Relaxed structures: PbSe

Biaxial strain was applied to PbSe in the (001) plane. Positive strain is tensile. The atoms and the rest of the lattice relaxed, so that the only stress is the imposed one.

PbSe (Fm-3m), relaxed in WC (GPAW):
{"group": "Fm-3m", "cell": {"a": 6.096}, "sites": [["Pb", "4a", 0, 0, 0], ["Se", "4b", 0, 0, 0.5]]}

PbSe (Fm-3m), relaxed in PBE (CP2K):
{"group": "Fm-3m", "cell": {"a": 6.236}, "sites": [["Pb", "4a", 0, 0, 0], ["Se", "4b", 0, 0, 0.5]]}

PbSe (Fm-3m), +0.75% biaxial strain in the (001) plane, relaxed in PBEsol (VASP):
{"group": "I4/mmm", "cell": {"a": 4.348, "c": 6.096}, "sites": [["Pb", "2a", 0, 0, 0], ["Se", "2b", 0, 0, 0.5]]}

PbSe (Fm-3m), +0.75% biaxial strain in the (001) plane, relaxed in WC (GPAW):
{"group": "I4/mmm", "cell": {"a": 4.343, "c": 6.088}, "sites": [["Pb", "2a", 0, 0, 0], ["Se", "2b", 0, 0, 0.5]]}

PbSe (Fm-3m), +0.75% biaxial strain in the (001) plane, relaxed in r2SCAN (GPAW):
{"group": "I4/mmm", "cell": {"a": 4.396, "c": 6.161}, "sites": [["Pb", "2a", 0, 0, 0], ["Se", "2b", 0, 0, 0.5]]}

PbSe (Fm-3m), +0.75% biaxial strain in the (001) plane, relaxed in PBE (CP2K):
{"group": "I4/mmm", "cell": {"a": 4.442, "c": 6.227}, "sites": [["Pb", "2a", 0, 0, 0], ["Se", "2b", 0, 0, 0.5]]}

PbSe (Fm-3m), +1.5% biaxial strain in the (001) plane, relaxed in PBEsol (VASP):
{"group": "I4/mmm", "cell": {"a": 4.381, "c": 6.088}, "sites": [["Pb", "2a", 0, 0, 0], ["Se", "2b", 0, 0, 0.5]]}

PbSe (Fm-3m), +1.5% biaxial strain in the (001) plane, relaxed in WC (GPAW):
{"group": "I4/mmm", "cell": {"a": 4.375, "c": 6.081}, "sites": [["Pb", "2a", 0, 0, 0], ["Se", "2b", 0, 0, 0.5]]}

PbSe (Fm-3m), +1.5% biaxial strain in the (001) plane, relaxed in r2SCAN (GPAW):
{"group": "I4/mmm", "cell": {"a": 4.428, "c": 6.151}, "sites": [["Pb", "2a", 0, 0, 0], ["Se", "2b", 0, 0, 0.5]]}

PbSe (Fm-3m), +1.5% biaxial strain in the (001) plane, relaxed in PBE (CP2K):
{"group": "I4/mmm", "cell": {"a": 4.475, "c": 6.217}, "sites": [["Pb", "2a", 0, 0, 0], ["Se", "2b", 0, 0, 0.5]]}

PbSe (Fm-3m), +2.25% biaxial strain in the (001) plane, relaxed in PBEsol (VASP):
{"group": "I4/mmm", "cell": {"a": 4.413, "c": 6.081}, "sites": [["Pb", "2a", 0, 0, 0], ["Se", "2b", 0, 0, 0.5]]}

PbSe (Fm-3m), +2.25% biaxial strain in the (001) plane, relaxed in WC (GPAW):
{"group": "I4/mmm", "cell": {"a": 4.407, "c": 6.073}, "sites": [["Pb", "2a", 0, 0, 0], ["Se", "2b", 0, 0, 0.5]]}

PbSe (Fm-3m), +2.25% biaxial strain in the (001) plane, relaxed in r2SCAN (GPAW):
{"group": "I4/mmm", "cell": {"a": 4.461, "c": 6.142}, "sites": [["Pb", "2a", 0, 0, 0], ["Se", "2b", 0, 0, 0.5]]}

PbSe (Fm-3m), +2.25% biaxial strain in the (001) plane, relaxed in PBE (CP2K):
{"group": "I4/mmm", "cell": {"a": 4.508, "c": 6.208}, "sites": [["Pb", "2a", 0, 0, 0], ["Se", "2b", 0, 0, 0.5]]}

PbSe (Fm-3m), +2.25% biaxial strain in the (001) plane, other dimensions held, relaxed in PBEsol (VASP):
{"group": "I4/mmm", "cell": {"a": 4.413, "c": 6.104}, "sites": [["Pb", "2a", 0, 0, 0], ["Se", "2b", 0, 0, 0.5]]}

PbSe (Fm-3m), +2.25% biaxial strain in the (001) plane, other dimensions held, relaxed in WC (GPAW):
{"group": "I4/mmm", "cell": {"a": 4.407, "c": 6.096}, "sites": [["Pb", "2a", 0, 0, 0], ["Se", "2b", 0, 0, 0.5]]}

PbSe (Fm-3m), +2.25% biaxial strain in the (001) plane, other dimensions held, relaxed in r2SCAN (GPAW):
{"group": "I4/mmm", "cell": {"a": 4.461, "c": 6.17}, "sites": [["Pb", "2a", 0, 0, 0], ["Se", "2b", 0, 0, 0.5]]}

PbSe (Fm-3m), +2.25% biaxial strain in the (001) plane, other dimensions held, relaxed in PBE (CP2K):
{"group": "I4/mmm", "cell": {"a": 4.508, "c": 6.235}, "sites": [["Pb", "2a", 0, 0, 0], ["Se", "2b", 0, 0, 0.5]]}
